Relaxed structures: TiMo

Shear strain was applied to TiMo between [100] and [010]. The strain is the decrease of the right angle between them, in hundredths of a radian. Indices refer to the conventional cell of the ordered crystal (Cmmm). On the cubic axes of the simpler crystal in which Ti and Mo aren't told apart, [010] is of the type <110> and [100] is of the type <100>. Only the atoms relaxed in the strained cells.

TiMo (Cmmm), +1.2% shear strain between [100] and [010], relaxed in PBEsol (VASP):
{"group": "P2/m", "cell": {"a": 2.777, "b": 4.246, "c": 2.809, "beta": 111.77}, "sites": [["Mo", "1h", 0.5, 0.5, 0.5], ["Ti", "1a", 0, 0, 0]]}

TiMo (Cmmm), +2.4% shear strain between [100] and [010], relaxed in PBEsol (VASP):
{"group": "P2/m", "cell": {"a": 2.762, "b": 4.246, "c": 2.824, "beta": 111.77}, "sites": [["Mo", "1h", 0.5, 0.5, 0.5], ["Ti", "1a", 0, 0, 0]]}

TiMo (Cmmm), +3.6% shear strain between [100] and [010], relaxed in PBEsol (VASP):
{"group": "P2/m", "cell": {"a": 2.746, "b": 4.246, "c": 2.84, "beta": 111.78}, "sites": [["Mo", "1h", 0.5, 0.5, 0.5], ["Ti", "1a", 0, 0, 0]]}
